Relaxed structures: HfSi4C5

Films of HfSi4C5 with (100) faces were cut to different thicknesses. Each has the bulk's composition, and bare surfaces. Indices refer to the conventional cell of the ordered crystal (I-4). The in-plane lattice was held at the bulk's, and all atoms relaxed.

HfSi4C5 (I-4), relaxed in r2SCAN:
{"group": "I-4", "cell": {"a": 7.076, "c": 4.524}, "sites": [["C", "2d", 0, 0.5, 0.75], ["C", "8g", 0.1111, 0.2173, 0.2197], ["Hf", "2b", 0, 0, 0.5], ["Si", "8g", 0.0991, 0.6952, 0.003]]}

The (100) surface of HfSi4C5 (I-4), 3.5 Å film, relaxed in r2SCAN:
10
Lattice="7.0757 0 0 0 4.5245 0 0 0 16.0684" pbc="T T F"
C 5.866 0.804 7.04
Si 0.647 0.254 7.068
Si 5.728 2.569 7.094
C 4.082 2.891 7.669
Hf 3.538 0.642 8.034
C 0 3.289 8.034
C 2.994 2.891 8.4
Si 6.429 0.254 9
C 1.209 0.804 9.028
Si 1.348 2.569 8.974

The (100) surface of HfSi4C5 (I-4), 3.5 Å film, relaxed in PBEsol:
10
Lattice="7.066 0 0 0 4.5195 0 0 0 16.0684" pbc="T T F"
Si 0.661 0.254 7.076
C 5.85 0.792 7.051
Si 5.717 2.573 7.072
C 4.06 2.894 7.637
Hf 3.533 0.643 8.034
C 0 3.277 8.034
C 3.006 2.894 8.432
Si 6.405 0.254 8.992
C 1.216 0.792 9.017
Si 1.349 2.573 8.997

The (100) surface of HfSi4C5 (I-4), 7.1 Å film, relaxed in r2SCAN:
20
Lattice="7.0757 0 0 0 4.5245 0 0 0 19.6015" pbc="T T F"
C 2.922 2.744 6.683
Si 6.834 0.304 6.902
Hf 3.456 0.157 7.484
Si 1.421 2.276 7.503
C 5.399 1.063 7.588
C 0.071 3.437 8.127
C 2.024 1.12 8.841
Si 5.723 2.37 8.858
C 4.26 3.432 9.363
Si 0.697 0.063 9.58
Si 2.841 2.325 10.022
C 6.354 1.17 10.239
Si 4.89 0.108 10.744
C 1.513 3.383 10.76
C 3.467 1.175 11.475
C 5.214 3.325 12.013
Si 2.117 0.014 12.099
Hf 0.082 2.419 12.117
Si 3.78 2.567 12.699
C 0.616 0.482 12.919

The (100) surface of HfSi4C5 (I-4), 7.1 Å film, relaxed in PBEsol:
20
Lattice="7.066 0 0 0 4.5195 0 0 0 19.6015" pbc="T T F"
C 2.957 2.723 6.716
Si 6.853 0.326 6.929
Hf 3.457 0.157 7.49
Si 1.426 2.267 7.509
C 5.386 1.061 7.595
C 0.076 3.433 8.128
C 2.03 1.105 8.846
Si 5.715 2.373 8.861
C 4.25 3.442 9.353
Si 0.691 0.062 9.587
Si 2.842 2.322 10.014
C 6.349 1.182 10.248
Si 4.884 0.113 10.741
C 1.503 3.365 10.756
C 3.457 1.173 11.474
C 5.213 3.32 12.006
Si 2.107 0.008 12.092
Hf 0.076 2.416 12.112
Si 3.746 2.586 12.672
C 0.576 0.463 12.886

The (100) surface of HfSi4C5 (I-4), 10.6 Å film, relaxed in r2SCAN:
30
Lattice="7.0757 0 0 0 4.5245 0 0 0 23.1345" pbc="T T F"
C 2.966 2.73 6.737
Si 6.874 0.276 6.853
Hf 3.459 0.159 7.537
C 5.424 1.029 7.527
Si 1.452 2.253 7.528
C 0.093 3.412 8.109
Si 5.685 2.357 8.768
C 2.046 1.156 8.915
C 4.253 3.392 9.405
Si 0.744 0.026 9.543
C 6.292 1.028 10.058
Si 2.87 2.326 10.163
Si 4.866 0.036 10.796
C 1.578 3.528 10.872
C 3.538 1.197 11.567
Hf 0 2.29 11.567
Si 2.21 0.036 12.338
C 5.498 3.528 12.263
Si 4.206 2.326 12.971
C 0.784 1.028 13.077
Si 6.332 0.026 13.591
C 2.823 3.392 13.73
C 5.029 1.156 14.219
Si 1.391 2.357 14.367
C 6.982 3.412 15.026
Hf 3.616 0.159 15.598
C 1.652 1.029 15.607
Si 5.624 2.253 15.606
Si 0.202 0.276 16.281
C 4.11 2.73 16.397

The (100) surface of HfSi4C5 (I-4), 10.6 Å film, relaxed in PBEsol:
30
Lattice="7.066 0 0 0 4.5195 0 0 0 23.1345" pbc="T T F"
C 3 2.717 6.775
Si 6.9 0.292 6.878
Hf 3.46 0.16 7.55
C 5.419 1.023 7.533
Si 1.462 2.247 7.542
C 0.099 3.405 8.115
Si 5.676 2.359 8.77
C 2.051 1.145 8.929
C 4.239 3.399 9.396
Si 0.741 0.021 9.554
C 6.282 1.029 10.058
Si 2.867 2.325 10.167
Si 4.855 0.04 10.792
C 1.578 3.52 10.883
C 3.533 1.199 11.567
Hf 0 2.283 11.567
Si 2.211 0.04 12.342
C 5.488 3.52 12.252
Si 4.199 2.325 12.967
C 0.784 1.029 13.076
Si 6.325 0.021 13.58
C 2.827 3.399 13.738
C 5.015 1.145 14.206
Si 1.39 2.359 14.365
C 6.967 3.405 15.02
Hf 3.606 0.16 15.585
C 1.647 1.023 15.601
Si 5.604 2.247 15.593
Si 0.166 0.292 16.256
C 4.066 2.717 16.36

The (100) surface of HfSi4C5 (I-4), 14.1 Å film, relaxed in r2SCAN:
40
Lattice="7.0757 0 0 0 4.5245 0 0 0 26.6676" pbc="T T F"
C 2.966 2.73 6.726
Si 6.871 0.275 6.84
Hf 3.47 0.141 7.543
C 5.423 1.025 7.522
Si 1.455 2.247 7.516
C 0.087 3.406 8.088
Si 5.692 2.344 8.772
C 2.048 1.145 8.901
C 4.269 3.379 9.42
Si 0.734 0.022 9.52
C 6.303 1.032 10.071
Si 2.872 2.31 10.153
Si 4.885 0.026 10.813
C 1.55 3.505 10.827
C 3.549 1.17 11.559
Hf 7.061 2.29 11.607
Si 2.167 0.008 12.271
C 5.509 3.571 12.331
Si 4.246 2.303 12.951
C 0.787 1.005 13.101
C 2.751 3.267 13.566
Si 6.367 0.041 13.717
C 5.105 1.309 14.337
Si 1.371 2.27 14.397
Hf 3.552 0.028 15.06
C 7.064 3.432 15.108
C 1.988 1.243 15.841
Si 5.729 2.288 15.855
Si 0.666 0.048 16.514
C 4.31 3.294 16.597
Si 2.804 2.284 17.147
C 6.345 1.117 17.248
C 1.49 3.408 17.767
Si 4.921 0.082 17.895
C 3.451 1.144 18.58
Hf 0.068 2.404 19.125
C 5.191 3.287 19.145
Si 2.082 4.509 19.151
Si 3.743 2.537 19.828
C 0.572 0.467 19.941

The (100) surface of HfSi4C5 (I-4), 14.1 Å film, relaxed in PBEsol:
40
Lattice="7.066 0 0 0 4.5195 0 0 0 26.6676" pbc="T T F"
C 3.003 2.714 6.768
Si 6.895 0.285 6.861
C 5.422 1.019 7.53
Si 1.468 2.24 7.536
Hf 3.474 0.14 7.56
C 0.093 3.399 8.094
Si 5.685 2.346 8.777
C 2.056 1.134 8.918
C 4.257 3.386 9.416
Si 0.731 0.018 9.531
C 6.294 1.034 10.074
Si 2.87 2.308 10.162
Si 4.876 0.029 10.813
C 1.549 3.496 10.838
C 3.546 1.171 11.564
Hf 7.048 2.288 11.609
Si 2.167 0.014 12.275
C 5.5 3.569 12.329
Si 4.243 2.3 12.954
C 0.784 1.007 13.099
C 2.749 3.266 13.569
Si 6.356 0.04 13.714
C 5.099 1.31 14.338
Si 1.366 2.274 14.393
Hf 3.551 0.028 15.059
C 7.053 3.431 15.104
C 1.984 1.236 15.829
Si 5.723 2.289 15.854
Si 0.663 0.049 16.506
C 4.305 3.294 16.594
Si 2.802 2.278 17.137
C 6.342 1.126 17.251
C 1.477 3.393 17.749
Si 4.914 0.087 17.891
C 3.44 1.139 18.573
Hf 0.059 2.4 19.107
C 5.177 3.278 19.138
Si 2.065 4.5 19.132
Si 3.704 2.545 19.807
C 0.53 0.454 19.899
